Relaxed structures: InPS2Se2

In InPS2Se2, one S atom in 12 (site 1 of 2) was replaced by Cl, Te or Bi. All runs used one cell of 36 atoms, in which the atoms and the lattice relaxed.

InPS2Se2 (P1), relaxed in HSE06:
36
Lattice="-8.8232 3.1109 4.6563 -9.0017 -3.079 -4.6513 0.21 -5.6994 9.342" pbc="T T T"
Se -13.309 -1.824 -1.185
Se -7.367 -1.835 -1.186
In -11.889 0.014 0.003
In -5.947 0.003 0.002
Se -15.955 -1.36 1.176
Se -10.014 -1.371 1.175
Se -4.072 -1.382 1.173
S -7.631 -4.584 1.269
P -2.848 0.048 2.332
P -14.732 0.07 2.336
P -8.79 0.059 2.334
P -8.774 -5.886 2.351
S -13.447 -1.079 3.441
S -7.506 -1.089 3.439
S -1.564 -1.1 3.438
S -7.49 -7.034 3.457
Se -10.233 -4.679 3.486
Se -4.291 -4.69 3.484
Se -10.249 1.266 3.468
In -2.872 -2.852 4.672
In -14.755 -2.831 4.675
In -8.813 -2.841 4.674
In -8.829 3.103 4.656
Se -12.88 -4.215 5.846
Se -6.938 -4.226 5.845
Se -0.996 -4.237 5.843
S -10.497 -7.428 5.941
S -10.513 -1.484 5.924
S -4.571 -1.494 5.922
P -11.656 -2.785 7.006
P -5.714 -2.796 7.004
S -10.371 -3.934 8.111
S -4.43 -3.944 8.11
Se -7.173 -1.589 8.139
S -13.379 -4.328 10.596
S -7.437 -4.339 10.594

InPS2Se2 (P1), relaxed in r2SCAN+D3(BJ):
36
Lattice="-8.6181 3.0248 4.6612 -8.7658 -3.0037 -4.5992 0.1717 -5.5576 9.2992" pbc="T T T"
Se -7.251 -1.811 -1.15
Se -13.045 -1.804 -1.13
In -11.598 0.014 0.04
In -5.804 0.007 0.02
In -0.009 0 -0.001
Se -15.556 -1.41 1.22
Se -9.761 -1.417 1.199
Se -3.967 -1.424 1.179
S -7.472 -4.398 1.279
P -2.779 0.047 2.33
P -8.561 -5.739 2.37
P -14.368 0.061 2.371
P -8.573 0.054 2.351
S -1.458 -1.064 3.435
S -7.241 -6.85 3.475
Se -10.062 -4.586 3.51
Se -4.268 -4.593 3.489
S -7.253 -1.057 3.456
S -13.047 -1.05 3.476
Se -10.074 1.207 3.49
In -14.41 -2.761 4.7
In -8.615 -2.768 4.68
In -2.821 -2.775 4.659
Se -6.778 -4.199 5.839
S -10.283 -7.173 5.939
Se -12.573 -4.192 5.859
S -10.295 -1.38 5.919
S -4.5 -1.387 5.899
P -11.385 -2.721 7.011
P -5.59 -2.728 6.99
S -10.064 -3.832 8.116
S -4.269 -3.839 8.095
Se -7.091 -1.575 8.13
Se -9.602 -1.181 10.479
S -13.106 -4.156 10.579
S -7.312 -4.163 10.559

Te substituting for S (site 1 of 2) in InPS2Se2 (P1), 1 in 12, relaxed in HSE06:
36
Lattice="-8.8493 3.099 4.6646 -9.0423 -3.1067 -4.6603 0.1981 -5.8004 9.417" pbc="T T T"
Se -13.377 -1.766 -1.259
Se -7.392 -1.85 -1.206
Te -10.325 -4.239 -1.09
Se -15.974 -1.365 1.131
Se -10.048 -1.386 1.178
Se -4.096 -1.343 1.16
S -7.711 -4.735 1.271
P -2.878 0.146 2.25
P -14.769 0.035 2.343
P -8.826 -6.021 2.416
P -8.83 0.034 2.366
S -7.512 -7.113 3.539
Se -10.271 -4.755 3.506
Se -4.328 -4.81 3.543
S -13.521 -1.135 3.471
S -7.555 -1.144 3.458
Se -10.266 1.24 3.528
In -8.835 -8.882 4.733
In -14.804 -2.932 4.679
In -8.866 -2.901 4.692
In -2.888 -3.032 4.797
S -10.585 -7.484 5.881
Se -12.938 -4.311 5.865
Se -7.017 -4.301 5.891
Se -1.03 -4.409 6.037
S -10.578 -1.582 5.975
S -4.605 -1.619 5.979
P -11.718 -2.895 7.049
P -5.789 -2.879 7.055
S -10.434 -4.049 8.152
S -4.521 -4.032 8.177
Se -7.227 -1.64 8.179
In -11.726 -5.801 9.411
In -5.802 -5.799 9.412
S -13.395 -4.457 10.723
S -7.486 -4.462 10.706

Te substituting for S (site 1 of 2) in InPS2Se2 (P1), 1 in 12, relaxed in PBEsol:
36
Lattice="-8.6148 2.9861 4.6086 -8.8021 -3.0165 -4.5874 0.1766 -5.6469 9.3112" pbc="T T T"
Se -13.13 -1.792 -1.176
Se -7.289 -1.823 -1.154
Te -9.955 -4.108 -1.021
In -11.608 -0.034 0.001
Se -9.715 -1.458 1.117
Se -15.51 -1.432 1.088
Se -3.957 -1.414 1.112
S -7.535 -4.512 1.261
P -2.804 0.124 2.227
P -14.368 0.023 2.319
P -8.588 0.031 2.349
P -8.607 -5.857 2.403
S -7.26 -1.103 3.443
S -7.241 -6.903 3.524
Se -10.112 -4.664 3.512
Se -4.328 -4.717 3.544
S -13.074 -1.109 3.453
Se -10.098 1.14 3.537
In -14.422 -2.875 4.628
In -8.643 -2.824 4.642
In -8.633 -8.631 4.704
In -2.841 -2.946 4.75
S -10.358 -7.19 5.827
Se -12.573 -4.308 5.774
Se -6.801 -4.285 5.786
S -10.329 -1.461 5.909
S -4.521 -1.475 5.91
P -11.416 -2.836 6.978
P -5.654 -2.802 6.977
S -10.085 -3.953 8.079
S -4.326 -3.9 8.103
Se -7.161 -1.65 8.121
In -5.663 -5.638 9.32
Se -9.606 -1.399 10.543
S -13.061 -4.264 10.596
S -7.314 -4.246 10.594

Te substituting for S (site 1 of 2) in InPS2Se2 (P1), 1 in 12, relaxed in r2SCAN:
36
Lattice="-8.8032 3.0712 4.6639 -8.9867 -3.0925 -4.6341 0.1791 -5.7576 9.3876" pbc="T T T"
Se -13.328 -1.786 -1.224
Se -7.374 -1.845 -1.196
Te -10.241 -4.238 -1.08
Se -15.87 -1.396 1.143
Se -9.984 -1.415 1.19
Se -4.082 -1.37 1.156
S -7.664 -4.676 1.29
P -2.869 0.136 2.241
P -8.775 -5.982 2.425
P -14.679 0.029 2.353
P -8.778 0.031 2.373
S -7.448 -7.067 3.549
Se -4.341 -4.793 3.541
Se -10.244 -4.733 3.513
S -13.415 -1.126 3.487
S -7.481 -1.13 3.465
Se -10.239 1.209 3.543
In -8.802 -8.828 4.731
In -14.725 -2.919 4.686
In -8.824 -2.879 4.688
In -2.892 -3.013 4.789
S -10.56 -7.415 5.868
Se -12.871 -4.325 5.864
Se -6.984 -4.3 5.884
Se -1.027 -4.401 6.019
S -10.547 -1.55 5.96
S -4.608 -1.573 5.956
P -11.66 -2.885 7.043
P -5.769 -2.852 7.042
S -10.357 -4.024 8.146
S -4.48 -3.987 8.166
Se -7.231 -1.633 8.17
In -11.677 -5.77 9.397
In -5.792 -5.752 9.388
S -13.346 -4.401 10.697
S -7.48 -4.399 10.675

Te substituting for S (site 1 of 2) in InPS2Se2 (P1), 1 in 12, relaxed in r2SCAN+D3(BJ):
36
Lattice="-8.6497 3.0024 4.6667 -8.8241 -3.0404 -4.6149 0.1585 -5.6413 9.3691" pbc="T T T"
Se -13.132 -1.786 -1.192
Se -7.28 -1.814 -1.193
Te -10.02 -4.18 -1.07
Se -15.574 -1.428 1.156
Se -9.792 -1.445 1.196
Se -4.015 -1.4 1.156
S -7.526 -4.54 1.31
P -2.823 0.119 2.24
P -8.623 -5.867 2.432
P -14.414 0.019 2.362
P -8.62 0.024 2.377
Se -4.32 -4.71 3.539
Se -10.113 -4.65 3.518
S -13.133 -1.111 3.499
S -7.301 -1.109 3.47
S -7.284 -6.933 3.553
Se -10.103 1.159 3.555
In -8.663 -8.662 4.732
In -14.471 -2.869 4.696
In -8.677 -2.82 4.689
In -2.866 -2.951 4.789
S -10.402 -7.241 5.867
Se -12.649 -4.299 5.872
Se -6.866 -4.262 5.884
S -4.555 -1.489 5.947
Se -1.014 -4.352 6.005
S -10.386 -1.484 5.954
P -11.465 -2.837 7.044
P -5.684 -2.79 7.037
S -10.142 -3.949 8.147
S -4.37 -3.895 8.159
Se -7.164 -1.608 8.172
In -11.484 -5.67 9.391
In -5.706 -5.631 9.375
S -13.127 -4.279 10.683
S -7.375 -4.268 10.658

Bi substituting for S (site 1 of 2) in InPS2Se2 (P1), 1 in 12, spin-polarized, relaxed in HSE06:
36
Lattice="-8.8215 3.0656 4.6853 -9.011 -3.091 -4.6651 0.1829 -5.8544 9.5072" pbc="T T T"
Se -13.312 -1.773 -1.28
Se -7.379 -1.802 -1.222
Bi -9.996 -4.201 -0.988
Se -16.001 -1.378 1.154
Se -10.11 -1.426 1.208
Se -4.062 -1.364 1.181
S -7.723 -4.783 1.308
P -2.812 0.137 2.232
P -14.76 0.005 2.356
P -8.806 -0.04 2.376
P -8.822 -6.075 2.488
S -7.533 -1.231 3.448
S -13.519 -1.165 3.492
S -7.467 -7.115 3.611
Se -10.253 -4.777 3.562
Se -4.307 -4.831 3.65
Se -10.229 1.163 3.557
In -14.754 -2.981 4.729
In -2.827 -2.998 4.829
In -8.845 -2.936 4.764
S -10.619 -7.5 5.853
Se -12.886 -4.335 5.929
Se -7.019 -4.351 5.973
S -4.622 -1.668 6.061
S -10.537 -1.61 6.076
Se -1.075 -4.49 6.188
P -11.687 -2.926 7.148
P -5.791 -2.929 7.138
S -10.405 -4.104 8.235
S -4.518 -4.067 8.271
Se -7.233 -1.707 8.285
In 0.166 -5.782 9.402
In -5.75 -5.856 9.515
In -11.729 -5.837 9.474
S -7.503 -4.583 10.794
S -13.411 -4.54 10.816

Bi substituting for S (site 1 of 2) in InPS2Se2 (P1), 1 in 12, spin-polarized, relaxed in PBEsol:
36
Lattice="-8.5768 2.9325 4.627 -8.7645 -2.9872 -4.5932 0.1609 -5.6913 9.4159" pbc="T T T"
Se -13.06 -1.82 -1.226
Se -7.267 -1.717 -1.211
Bi -9.59 -4.059 -0.93
Se -9.8 -1.56 1.124
Se -15.566 -1.457 1.118
Se -3.905 -1.46 1.114
S -7.499 -4.523 1.36
P -2.717 0.087 2.209
P -8.553 -0.084 2.339
P -14.36 -0.017 2.316
P -8.586 -5.884 2.498
S -7.223 -1.215 3.424
S -13.076 -1.138 3.468
S -7.191 -6.893 3.617
Se -10.084 -4.668 3.592
Se -10.065 1.01 3.551
Se -4.301 -4.72 3.693
In -14.356 -2.922 4.701
In -8.612 -2.847 4.741
In -2.777 -2.866 4.786
S -10.408 -7.196 5.803
Se -12.495 -4.32 5.856
Se -6.788 -4.32 5.887
S -10.273 -1.477 6.044
S -4.547 -1.494 6.009
P -11.368 -2.86 7.108
P -5.649 -2.83 7.078
S -10.038 -4.014 8.181
S -4.299 -3.895 8.214
Se -7.169 -1.719 8.262
In 0.096 -5.621 9.281
In -11.427 -5.736 9.367
In -5.57 -5.675 9.431
S -13.076 -4.361 10.671
S -7.338 -4.388 10.676
Se -9.606 -1.504 10.715

Bi substituting for S (site 1 of 2) in InPS2Se2 (P1), 1 in 12, spin-polarized, relaxed in r2SCAN:
36
Lattice="-8.77 3.0251 4.6888 -8.9492 -3.0689 -4.639 0.1598 -5.808 9.4931" pbc="T T T"
Se -13.246 -1.803 -1.235
Se -7.356 -1.793 -1.215
Bi -9.896 -4.233 -1.01
Se -10.036 -1.464 1.216
Se -15.87 -1.411 1.15
Se -4.036 -1.396 1.171
S -7.673 -4.707 1.344
P -2.79 0.12 2.227
P -8.745 -0.053 2.384
P -14.655 -0.007 2.37
P -8.773 -6.025 2.507
S -13.404 -1.164 3.516
S -7.453 -1.224 3.464
S -7.404 -7.058 3.628
Se -10.229 -4.744 3.58
Se -10.199 1.117 3.577
Se -4.331 -4.809 3.666
In -14.671 -2.968 4.755
In -2.843 -2.963 4.826
In -8.806 -2.908 4.776
S -10.579 -7.421 5.866
Se -12.814 -4.35 5.944
Se -6.99 -4.347 5.979
S -10.511 -1.574 6.08
S -4.636 -1.613 6.055
Se -1.081 -4.473 6.176
P -5.777 -2.899 7.139
P -11.63 -2.916 7.162
S -10.324 -4.078 8.246
S -4.479 -4.019 8.27
Se -7.244 -1.704 8.3
In 0.141 -5.742 9.38
In -11.671 -5.806 9.481
In -5.735 -5.808 9.506
S -13.345 -4.483 10.82
S -7.492 -4.523 10.784

Bi substituting for S (site 1 of 2) in InPS2Se2 (P1), 1 in 12, spin-polarized, relaxed in r2SCAN+D3(BJ):
36
Lattice="-8.6173 2.9487 4.6948 -8.7841 -3.0065 -4.6182 0.1375 -5.6877 9.4859" pbc="T T T"
Se -13.039 -1.81 -1.198
Se -7.264 -1.761 -1.215
Bi -9.669 -4.228 -1.045
Se -15.552 -1.442 1.142
Se -9.845 -1.504 1.214
Se -3.963 -1.428 1.165
S -7.535 -4.551 1.379
P -2.732 0.094 2.227
P -8.588 -0.07 2.383
P -14.385 -0.018 2.379
P -8.622 -5.891 2.525
S -13.122 -1.15 3.532
S -7.272 -1.203 3.471
S -7.242 -6.914 3.635
Se -10.098 -4.645 3.601
Se -10.066 1.054 3.584
Se -4.315 -4.714 3.68
In -14.415 -2.906 4.789
In -2.833 -2.881 4.844
In -8.661 -2.834 4.792
S -10.408 -7.241 5.886
Se -12.591 -4.314 5.971
Se -6.877 -4.298 5.991
S -10.353 -1.497 6.092
S -4.596 -1.515 6.065
Se -1.081 -4.41 6.171
P -11.437 -2.859 7.184
P -5.699 -2.829 7.151
S -10.11 -3.995 8.264
S -4.372 -3.919 8.275
Se -7.182 -1.677 8.326
In -11.477 -5.699 9.491
In -5.649 -5.683 9.507
S -13.12 -4.353 10.83
S -7.393 -4.393 10.776
In -8.499 -2.682 14.06
